Computed properties of Co5Pt2Ni (R3m)

The starting structure is that of Co (Fm-3m), with 1/8 of the Co replaced by Ni and 1/4 of the Co replaced by Pt in one ordered arrangement.

Method
r2SCAN: meta-GGA DFT (our DFT code), gave the structure
PBEsol: plane-wave DFT (our DFT code), relaxed for itself
PET-OMat-S: machine-learned potential, relaxed for itself
v2-sregTM: meta-GGA DFT (VASP), at the r2SCAN geometry

Computing times, on virtual CPUs of a shared AMD EPYC server
Method | k-points | One run
r2SCAN (our DFT code) | 16×16×16 | 3 min on 16 CPUs
PBEsol (our DFT code) | 16×16×16 | 3.9 min on 12 CPUs
v2-sregTM (VASP) | 16×16×16 | not given
r2SCAN (our DFT code, second run) | 16×16×16 | 3.6 min on 6 CPUs
PET-OMat-S | n/a | under 1 s on 1 CPU
PBEsol+DMFT (w2dynamics) | 14×14×14 | not given
One run is the wall time to compute the 8-atom cell from scratch, at fixed geometry with those k-points, plus any analysis of its bands, orbitals and charges, which differs between methods. DMFT's k-points and times are for primitive cells, which can have fewer atoms, and one run covers its bands and all the iterations of its loop.

r2SCAN tends to overstate a metal's moments. v2-sregTM is a simplified and regularised form of Tao and Mo's meta-GGA. The density of states is a broadened average over interpolated bands, and can be 20% or more from the value at the Fermi level itself. Bulk Co5Pt2Ni was computed with parallel spins. At its relaxed geometry under PBEsol, the lower of two antiparallel starts ends within 15 meV per magnetic atom, so the true order is left open.

Structure
The crystal is trigonal (R3m). Its primitive cell in POSCAR format:
Co5Pt2Ni
1.0
-2.6049 0 0
1.3025 -2.2559 0
1.3025 0.752 16.694
Co Ni Pt
5 1 2
Direct
0.9937 0.9969 0.9906
0.0117 0.5059 0.5176
0.7567 0.8784 0.6351
0.5026 0.2513 0.7539
0.2483 0.6242 0.8725
0.7373 0.3687 0.106
0.4908 0.7454 0.2361
0.2589 0.1294 0.3883

Properties
Property | Method and value
Formation energy (eV/atom) | r2SCAN gives 0.031, PBEsol gives 0.077, PET-OMat-S gives 0.056
Bulk modulus (GPa) | PET-OMat-S gives 210
Density of states within 0.4 eV of E_F (states/eV per atom) | r2SCAN gives 0.91, PBEsol gives 1.17, v2-sregTM gives 1.04

Stability
At 0 K, PET-OMat-S finds no imaginary vibration at the zone centre. In r2SCAN it is unstable against its elements.